Computed properties of Cu3NiTe3Se (R3m)

Cu3NiTe3Se was derived from Cu3ZnTe4 (P-43m) by replacing Zn by Ni, then replacing 25% of the Te by Se in an ordered pattern.

Method
r2SCAN: meta-GGA DFT (our DFT code), gave the structure
PBEsol: plane-wave DFT (our DFT code), relaxed for itself
MACE-MPA-0: machine-learned potential, relaxed for itself

Computing times, on virtual CPUs of a shared AMD EPYC server
Method | k-points | One run
r2SCAN (our DFT code) | 6×6×6 | 67 s on 1 CPU
PBEsol (our DFT code) | 6×6×6 | 46 s on 1 CPU
revTPSS (VASP) | 6×6×6 | not given
MACE-MPA-0 | n/a | under 1 s on 1 CPU
PBEsol+DMFT (w2dynamics) | 6×6×6 | not given
One run is the wall time to compute the 8-atom cell from scratch, at fixed geometry with those k-points, plus any analysis of its bands, orbitals and charges, which differs between methods. DMFT's k-points and times are for primitive cells, which can have fewer atoms, and one run covers its bands and all the iterations of its loop.

The properties listed below are for a state with no moment on Ni. The density of states is a broadened average over interpolated bands, and can be 20% or more from the value at the Fermi level itself.

Structure
The crystal is trigonal (R3m). Its primitive cell in extended XYZ format, in Å:
8
Lattice="5.6911 0.0364 0.0364 0.0364 5.6911 0.0364 0.0364 0.0364 5.6911" pbc="T T T"
Cu 0.075 2.82 2.82
Cu 2.82 0.075 2.82
Cu 2.82 2.82 0.075
Ni 2.868 2.868 2.868
Se 1.499 1.499 1.499
Te 1.389 4.351 4.351
Te 4.351 4.351 1.389
Te 4.351 1.389 4.351

Stability
At 0 K, PBEsol finds no imaginary vibration at the zone centre. Its r2SCAN energy of mixing from Cu3NiTe4 and Cu3NiSe4 in the P-43m structure is −5 meV/atom.

Properties
Formation energy (eV/atom): r2SCAN gives −0.098, PBEsol gives −0.050, MACE-MPA-0 gives −0.105
Volume per atom (Å³): r2SCAN gives 23.04, PBEsol gives 21.49, MACE-MPA-0 gives 24.44
Bulk modulus (GPa): r2SCAN gives 31, PBEsol gives 31, MACE-MPA-0 gives 18
Density of states within 0.4 eV of E_F (states/eV per atom): r2SCAN gives 0.71, PBEsol gives 0.70
Shear modulus (GPa): r2SCAN gives 12, PBEsol gives 12, MACE-MPA-0 gives 9

It has no band gap in r2SCAN, and the states at the Fermi level are mainly Te p and Ni d. Local-orbital AM05 in the program SIESTA disagrees on the formation energy, giving 0.096 eV/atom. Dynamical mean-field theory (PBEsol+DMFT in w2dynamics; U = 9.4 eV and J = 0.98 eV on Cu d; U = 8.5 eV and J = 0.93 eV on Ni d; a static U of 3 eV on Se p and 2 eV on Te p) describes the paramagnet at 600 K. Such results depend on U and J, and some true Mott insulators stay metals. The paramagnet is a Fermi liquid. It has a mass enhancement of 1.2 and no large unscreened d moment.